Relaxed structures: LiNi5

In LiNi5, the spins of the Ni atoms were started parallel, alternating in sign from one plane of Ni to the next, or absent. Indices refer to the conventional cell of the ordered crystal (R32). On the hexagonal axes of the simpler crystal in which Li and Ni aren't told apart, (10-10) is of the type {11-20}. The atoms, the lattice and the sizes of the moments relaxed in each state.

LiNi5 (R32), spins ferromagnetic, relaxed in PBEsol (VASP):
{"group": "R32", "cell": {"a": 4.247, "c": 11.958}, "sites": [["Li", "3a", 0, 0, 0], ["Ni", "6c", 0, 0, 0.3311], ["Ni", "9e", 0, 0.6698, 0.5]]}

LiNi5 (started in R32), spins alternating (10-10) planes, relaxed in PBEsol (VASP):
{"group": "C2", "cell": {"a": 7.341, "b": 4.241, "c": 4.677, "beta": 121.55}, "sites": [["Li", "2a", 0, 0, 0], ["Ni", "2b", 0, 0.8298, 0.5], ["Ni", "4c", 0.1649, 0.3351, 0.4999], ["Ni", "4c", 0.169, 0.5, 0.0072]]}

LiNi5 (R32), no spin, relaxed in PBEsol (VASP):
{"group": "R32", "cell": {"a": 4.239, "c": 11.957}, "sites": [["Li", "3a", 0, 0, 0], ["Ni", "6c", 0, 0, 0.3309], ["Ni", "9e", 0, 0.6702, 0.5]]}
